Relaxed structures: MgZn3O4

In MgZn3O4, one Zn atom in 18 (site 3 of 3) was replaced by Li, Mn or Sn. All runs used one cell of 48 atoms, in which the atoms and the lattice relaxed.

Mn substituting for Zn (site 3 of 3) in MgZn3O4 (Cm), 1 in 18, spin-polarized, relaxed in PBEsol:
48
Lattice="3.2495 -4.8816 4.9307 -3.2495 -4.8816 -4.9307 8.5479 -4.8816 -4.9537" pbc="T T T"
Mg 4.432 -9.763 -8.254
O 7.266 -9.763 -6.743
O 4.038 -9.763 -6.321
O 4.068 -6.511 -6.293
Zn 3.075 -8.132 -5.76
Zn 5.802 -6.504 -5.35
Mn 5.803 -9.763 -5.343
O 5.949 -11.423 -4.213
O 5.949 -8.103 -4.213
O 0.05 -6.51 -4.236
O 5.937 -4.882 -4.247
O 8.657 -13.022 -3.835
O 8.645 -9.763 -3.832
O 2.751 -8.138 -3.824
O 8.657 -6.505 -3.835
O 2.753 -4.882 -3.821
Mg 7.699 -11.399 -3.296
Mg 1.788 -9.763 -3.299
Mg 7.699 -8.127 -3.296
Mg 1.792 -6.508 -3.297
Zn 4.493 -11.393 -2.891
Zn 4.493 -8.133 -2.891
Zn -1.39 -6.511 -2.898
Zn 4.503 -4.882 -2.9
Zn -1.39 -3.252 -2.898
O 10.486 -11.392 -1.79
O 4.591 -9.763 -1.777
O 10.486 -8.134 -1.79
O 4.577 -6.506 -1.775
O 4.577 -3.257 -1.775
O 1.42 -9.763 -1.36
O 7.317 -8.134 -1.363
O 1.418 -6.511 -1.359
O 1.418 -3.252 -1.359
Zn 6.34 -9.763 -0.823
Zn 0.441 -8.137 -0.816
Zn 6.325 -6.513 -0.829
Zn 0.451 -4.882 -0.812
Zn 0.441 -1.626 -0.816
Zn 3.154 -9.763 -0.409
Zn 9.052 -8.14 -0.419
Zn 3.15 -6.507 -0.406
Zn 3.15 -3.257 -0.406
O 3.299 -8.134 0.695
O 3.288 -4.882 0.705
O 6.001 -6.507 1.107
Mg 5.042 -8.137 1.634
Zn 1.849 -4.882 2.045

Sn substituting for Zn (site 3 of 3) in MgZn3O4 (Cm), 1 in 18, relaxed in PBEsol:
48
Lattice="3.2851 -4.9017 4.9677 -3.2851 -4.9017 -4.9677 8.5941 -4.9017 -4.9595" pbc="T T T"
O 3.865 -9.803 -6.46
O 4.076 -6.541 -6.293
Zn 3.013 -8.135 -5.799
Sn 5.799 -9.803 -5.386
Zn 5.82 -6.52 -5.374
O 0.067 -6.537 -4.27
O 5.946 -4.902 -4.29
O 6.022 -11.555 -4.129
O 6.022 -8.051 -4.129
O 8.736 -13.09 -3.837
O 8.699 -9.803 -3.814
O 2.752 -8.173 -3.845
O 8.736 -6.517 -3.837
O 2.77 -4.902 -3.83
Mg 7.695 -4.902 -3.4
Mg 1.78 -9.803 -3.319
Mg 1.804 -6.53 -3.303
Mg 1.804 -3.274 -3.303
Mg 7.8 -11.469 -3.245
Mg 7.8 -8.137 -3.245
Zn 4.479 -11.442 -2.877
Zn 4.479 -8.165 -2.877
Zn -1.379 -6.551 -2.949
Zn 4.535 -4.902 -2.906
Zn -1.379 -3.252 -2.949
O -1.165 -4.902 -1.86
O 10.556 -11.444 -1.775
O 4.618 -9.803 -1.772
O 10.556 -8.163 -1.775
O 4.562 -6.535 -1.78
O 4.562 -3.268 -1.78
O 1.43 -9.803 -1.367
O 1.438 -6.55 -1.354
O 1.438 -3.254 -1.354
O 7.361 -8.164 -1.326
Zn 6.371 -9.803 -0.803
Zn 0.442 -8.17 -0.828
Zn 6.298 -6.57 -0.831
Zn 0.521 -4.902 -0.787
Zn 0.442 -1.633 -0.828
Zn 3.171 -9.803 -0.403
Zn 9.105 -8.185 -0.406
Zn 3.164 -6.535 -0.39
Zn 3.164 -3.268 -0.39
O 3.352 -8.168 0.697
O 3.306 -4.902 0.722
O 6.037 -6.532 1.123
Zn 1.876 -4.902 2.074
